Relaxed structures: MgCdSn2O6

A uniaxial stress strained MgCdSn2O6 along [0001]. Positive strain is tensile. The atoms and the rest of the lattice relaxed, so that the only stress is the imposed one.

MgCdSn2O6 (R3), +1.5% uniaxial strain along [0001], relaxed in r2SCAN (VASP):
{"group": "R3", "cell": {"a": 5.378, "c": 14.646}, "sites": [["Cd", "3a", 0, 0, 0.6315], ["Mg", "3a", 0, 0, 0.3564], ["O", "9b", 0.023, 0.3539, 0.4234], ["O", "9b", 0.0681, 0.7089, 0.9152], ["Sn", "3a", 0, 0, 0.1497], ["Sn", "3a", 0, 0, 0.8464]]}

MgCdSn2O6 (R3), +1.5% uniaxial strain along [0001], relaxed in PBEsol (VASP):
{"group": "R3", "cell": {"a": 5.381, "c": 14.643}, "sites": [["Cd", "3a", 0, 0, 0.6315], ["Mg", "3a", 0, 0, 0.3566], ["O", "9b", 0.0238, 0.355, 0.423], ["O", "9b", 0.0671, 0.7072, 0.9156], ["Sn", "3a", 0, 0, 0.1494], ["Sn", "3a", 0, 0, 0.8467]]}

MgCdSn2O6 (R3), +3% uniaxial strain along [0001], relaxed in r2SCAN (VASP):
{"group": "R3", "cell": {"a": 5.363, "c": 14.862}, "sites": [["Cd", "3a", 0, 0, 0.633], ["Mg", "3a", 0, 0, 0.3562], ["O", "9b", 0.0226, 0.354, 0.4236], ["O", "9b", 0.0673, 0.7086, 0.9146], ["Sn", "3a", 0, 0, 0.1505], ["Sn", "3a", 0, 0, 0.8458]]}

MgCdSn2O6 (R3), +3% uniaxial strain along [0001], relaxed in PBEsol (VASP):
{"group": "R3", "cell": {"a": 5.366, "c": 14.86}, "sites": [["Cd", "3a", 0, 0, 0.6329], ["Mg", "3a", 0, 0, 0.3563], ["O", "9b", 0.0235, 0.3551, 0.4232], ["O", "9b", 0.0664, 0.707, 0.915], ["Sn", "3a", 0, 0, 0.1501], ["Sn", "3a", 0, 0, 0.8461]]}

MgCdSn2O6 (R3), +4.5% uniaxial strain along [0001], relaxed in r2SCAN (VASP):
{"group": "R3", "cell": {"a": 5.348, "c": 15.079}, "sites": [["Cd", "3a", 0, 0, 0.6343], ["Mg", "3a", 0, 0, 0.3561], ["O", "9b", 0.0222, 0.3542, 0.4238], ["O", "9b", 0.0664, 0.7082, 0.9139], ["Sn", "3a", 0, 0, 0.1512], ["Sn", "3a", 0, 0, 0.8453]]}

MgCdSn2O6 (R3), +4.5% uniaxial strain along [0001], relaxed in PBEsol (VASP):
{"group": "R3", "cell": {"a": 5.351, "c": 15.076}, "sites": [["Cd", "3a", 0, 0, 0.6342], ["Mg", "3a", 0, 0, 0.3561], ["O", "9b", 0.0231, 0.3552, 0.4234], ["O", "9b", 0.0656, 0.7067, 0.9143], ["Sn", "3a", 0, 0, 0.1509], ["Sn", "3a", 0, 0, 0.8455]]}

MgCdSn2O6 (R3), +4.5% uniaxial strain along [0001], other dimensions held, relaxed in r2SCAN (VASP):
{"group": "R3", "cell": {"a": 5.394, "c": 15.079}, "sites": [["Cd", "3a", 0, 0, 0.6336], ["Mg", "3a", 0, 0, 0.357], ["O", "9b", 0.0001, 0.3114, 0.7573], ["O", "9b", 0.066, 0.708, 0.9136], ["Sn", "3a", 0, 0, 0.1514], ["Sn", "3a", 0, 0, 0.8453]]}

MgCdSn2O6 (R3), +4.5% uniaxial strain along [0001], other dimensions held, relaxed in PBEsol (VASP):
{"group": "R3", "cell": {"a": 5.398, "c": 15.076}, "sites": [["Cd", "3a", 0, 0, 0.3666], ["Mg", "3a", 0, 0, 0.643], ["O", "9b", 0.0231, 0.3561, 0.9097], ["O", "9b", 0.0255, 0.6269, 0.4193], ["Sn", "3a", 0, 0, 0.1545], ["Sn", "3a", 0, 0, 0.849]]}
